Relaxed structures: PbSn3O4

In a sheet of PbSn3O4, every Pb atom was replaced by Ge, Sr or Cd. Each began in the structure of PbSn3O4, and the atoms and the in-plane lattice relaxed within its symmetry.

A sheet of PbSn3O4, relaxed in PBEsol (Quantum ESPRESSO) (doubtful):
8
Lattice="-5.4235 0 0 0 -5.4235 0 0 0 15.4262" pbc="T T F"
Sn 0 -2.712 6.468
Sn -2.712 0 6.468
O -4.047 -4.047 7.623
O -1.376 -4.047 7.623
O -4.047 -1.376 7.623
O -1.376 -1.376 7.623
Sn -2.712 -2.712 8.751
Pb 0 0 8.91

A sheet of PbSn3O4, relaxed in PW91 (VASP):
8
Lattice="-5.4864 0 0 0 -5.4864 0 0 0 15.4262" pbc="T T F"
Sn 0 -2.743 6.464
Sn -2.743 0 6.464
O -4.093 -4.093 7.624
O -1.393 -4.093 7.624
O -4.093 -1.393 7.624
O -1.393 -1.393 7.624
Sn -2.743 -2.743 8.756
Pb 0 0 8.912

A sheet of GeSn3O4, unstable to distortion according to a learned potential, relaxed in PBEsol (Quantum ESPRESSO):
8
Lattice="-5.2784 0 0 0 -5.2784 0 0 0 15.3245" pbc="T T F"
Sn 0 -2.639 6.443
Sn -2.639 0 6.443
O -3.983 -3.983 7.639
O -1.295 -3.983 7.639
O -3.983 -1.295 7.639
O -1.295 -1.295 7.639
Ge 0 0 8.624
Sn -2.639 -2.639 8.842

A sheet of GeSn3O4, unstable to distortion according to a learned potential, relaxed in PW91 (VASP):
8
Lattice="-5.3468 0 0 0 -5.3468 0 0 0 15.3245" pbc="T T F"
Sn 0 -2.673 6.439
Sn -2.673 0 6.439
O -4.031 -4.031 7.637
O -1.315 -4.031 7.637
O -4.031 -1.315 7.637
O -1.315 -1.315 7.637
Ge 0 0 8.639
Sn -2.673 -2.673 8.842

A sheet of SrSn3O4, relaxed in PBEsol (Quantum ESPRESSO) (doubtful):
8
Lattice="-5.5317 0 0 0 -5.5317 0 0 0 15.447" pbc="T T F"
Sn 0 -2.766 6.549
Sn -2.766 0 6.549
O -4.103 -4.103 7.673
O -1.429 -4.103 7.673
O -4.103 -1.429 7.673
O -1.429 -1.429 7.673
Sn -2.766 -2.766 8.706
Sr 0 0 8.878

A sheet of SrSn3O4, relaxed in PW91 (VASP):
8
Lattice="-5.6022 0 0 0 -5.6022 0 0 0 15.447" pbc="T T F"
Sn 0 -2.801 6.545
Sn -2.801 0 6.545
O -4.152 -4.152 7.672
O -1.451 -4.152 7.672
O -4.152 -1.451 7.672
O -1.451 -1.451 7.672
Sn -2.801 -2.801 8.71
Sr 0 0 8.886

A sheet of CdSn3O4, relaxed in PBEsol (Quantum ESPRESSO):
8
Lattice="-5.5468 0 0 0 -5.5468 0 0 0 15.3844" pbc="T T F"
Sn 0 -2.773 6.568
Sn -2.773 0 6.568
O -4.112 -4.112 7.679
O -1.434 -4.112 7.679
O -4.112 -1.434 7.679
O -1.434 -1.434 7.679
Cd 0 0 8.47
Sn -2.773 -2.773 8.814

A sheet of CdSn3O4, relaxed in PW91 (VASP):
8
Lattice="-5.6155 0 0 0 -5.6155 0 0 0 15.3844" pbc="T T F"
Sn 0 -2.808 6.563
Sn -2.808 0 6.563
O -4.16 -4.16 7.675
O -1.456 -4.16 7.675
O -4.16 -1.456 7.675
O -1.456 -1.456 7.675
Cd 0 0 8.493
Sn -2.808 -2.808 8.816

A sheet of CdSn3O4, held on the lattice of PbSn3O4, relaxed in PBEsol (Quantum ESPRESSO) (doubtful):
8
Lattice="-5.4228 0 0 0 -5.4228 0 0 0 15.4262" pbc="T T F"
Sn 0 -2.711 6.526
Sn -2.711 0 6.526
O -4.023 -4.023 7.667
O -1.4 -4.023 7.667
O -4.023 -1.4 7.667
O -1.4 -1.4 7.667
Cd 0 0 8.546
Sn -2.711 -2.711 8.823

A sheet of CdSn3O4, held on the lattice of PbSn3O4, relaxed in PW91 (VASP):
8
Lattice="-5.488 0 0 0 -5.488 0 0 0 15.4262" pbc="T T F"
Sn 0 -2.744 6.52
Sn -2.744 0 6.52
O -4.068 -4.068 7.664
O -1.42 -4.068 7.664
O -4.068 -1.42 7.664
O -1.42 -1.42 7.664
Cd 0 0 8.57
Sn -2.744 -2.744 8.825
